Relaxed structures: BaIrGeO6

In BaIrGeO6, every Ge atom was replaced by Si, Sn or Pb. Each began in the structure of BaIrGeO6, and the atoms and the lattice relaxed within its symmetry.

BaIrGeO6 (P312), spin-polarized, relaxed in TM (VASP):
{"group": "P312", "cell": {"a": 5.136, "c": 5.786}, "sites": [["Ba", "1a", 0, 0, 0], ["Ge", "1d", "1/3", "2/3", 0.5], ["Ir", "1f", "2/3", "1/3", 0.5], ["O", "6l", 0.0048, 0.3847, 0.6873]]}

BaIrSiO6 (P312), spin-polarized, relaxed in PBEsol (VASP) (doubtful):
{"group": "P312", "cell": {"a": 4.998, "c": 5.72}, "sites": [["Ba", "1a", 0, 0, 0], ["Ir", "1f", "2/3", "1/3", 0.5], ["O", "6l", 0.0212, 0.3976, 0.6813], ["Si", "1d", "1/3", "2/3", 0.5]]}

BaIrSiO6 (P312), spin-polarized, relaxed in TM (VASP):
{"group": "P312", "cell": {"a": 4.994, "c": 5.791}, "sites": [["Ba", "1a", 0, 0, 0], ["Ir", "1f", "2/3", "1/3", 0.5], ["O", "6l", 0.0231, 0.3925, 0.6788], ["Si", "1d", "1/3", "2/3", 0.5]]}

BaIrSnO6 (P312), spin-polarized, relaxed in PBEsol (VASP):
{"group": "P312", "cell": {"a": 5.369, "c": 5.647}, "sites": [["Ba", "1a", 0, 0, 0], ["Ir", "1f", "2/3", "1/3", 0.5], ["O", "6l", 0.3902, 0.0198, 0.6965], ["Sn", "1d", "1/3", "2/3", 0.5]]}

BaIrSnO6 (P312), spin-polarized, relaxed in TM (VASP):
{"group": "P312", "cell": {"a": 5.372, "c": 5.718}, "sites": [["Ba", "1a", 0, 0, 0], ["Ir", "1f", "2/3", "1/3", 0.5], ["O", "6l", 0.3897, 0.0188, 0.6965], ["Sn", "1d", "1/3", "2/3", 0.5]]}

BaIrPbO6 (P312), spin-polarized, relaxed in PBEsol (VASP) (doubtful):
{"group": "P312", "cell": {"a": 5.565, "c": 5.505}, "sites": [["Ba", "1a", 0, 0, 0], ["Ir", "1f", "2/3", "1/3", 0.5], ["O", "6l", 0.3919, 0.0419, 0.6987], ["Pb", "1d", "1/3", "2/3", 0.5]]}

BaIrPbO6 (P312), spin-polarized, relaxed in TM (VASP):
{"group": "P312", "cell": {"a": 5.544, "c": 5.606}, "sites": [["Ba", "1a", 0, 0, 0], ["Ir", "1f", "2/3", "1/3", 0.5], ["O", "6l", 0.3961, 0.0355, 0.7026], ["Pb", "1d", "1/3", "2/3", 0.5]]}

BaIrSiO6 (P312), held on the lattice of BaIrGeO6, spin-polarized, relaxed in r2SCAN (VASP):
{"group": "P312", "cell": {"a": 5.128, "c": 5.795}, "sites": [["Ba", "1a", 0, 0, 0], ["Ir", "1f", "2/3", "1/3", 0.5], ["O", "6l", 0.0213, 0.3962, 0.676], ["Si", "1d", "1/3", "2/3", 0.5]]}

BaIrSiO6 (P312), held on the lattice of BaIrGeO6, spin-polarized, relaxed in PBEsol (VASP) (doubtful):
{"group": "P312", "cell": {"a": 5.134, "c": 5.706}, "sites": [["Ba", "1a", 0, 0, 0], ["Ir", "1f", "2/3", "1/3", 0.5], ["O", "6l", 0.0199, 0.4028, 0.6809], ["Si", "1d", "1/3", "2/3", 0.5]]}

BaIrSiO6 (P312), held on the lattice of BaIrGeO6, spin-polarized, relaxed in TM (VASP):
{"group": "P312", "cell": {"a": 5.136, "c": 5.786}, "sites": [["Ba", "1a", 0, 0, 0], ["Ir", "1f", "2/3", "1/3", 0.5], ["O", "6l", 0.0219, 0.3972, 0.6777], ["Si", "1d", "1/3", "2/3", 0.5]]}
